Relaxed structures: SnGeS2

Sheets with different numbers of (001) layers were taken from layered SnGeS2, stacked as in the bulk. Indices refer to the conventional cell of the ordered crystal (P21/m). Each sheet stands free in vacuum, and its atoms and in-plane lattice relaxed.

A sheet of SnGeS2 (P21/m), 1 layer, relaxed in rev-vdW-DF2 (VASP):
8
Lattice="3.8668 0 0 0 4.2984 0 0 0 21.4282" pbc="T T F"
Ge 0.967 3.769 6.578
S 2.9 2.157 6.736
S 0.967 4.177 8.973
Sn 2.9 1.7 9.313
Sn 0.967 2.541 12.115
S 2.9 0.064 12.455
S 0.967 2.083 14.692
Ge 2.9 0.471 14.85

A sheet of SnGeS2 (P21/m), 2 layers, relaxed in rev-vdW-DF2 (VASP):
16
Lattice="3.8607 0 0 0 4.2994 0 0 0 32.4508" pbc="T T F"
Ge 0.965 3.797 6.592
S 2.896 2.185 6.746
S 0.965 4.202 8.99
Sn 2.896 1.726 9.326
Sn 0.965 2.604 12.112
S 2.896 0.1 12.5
S 0.965 2.122 14.701
Ge 2.896 0.536 14.932
Ge 0.965 3.648 17.518
S 2.896 2.061 17.75
S 0.965 4.083 19.951
Sn 2.896 1.58 20.339
Sn 0.965 2.458 23.125
S 2.896 4.281 23.46
S 0.965 1.999 25.705
Ge 2.896 0.386 25.859
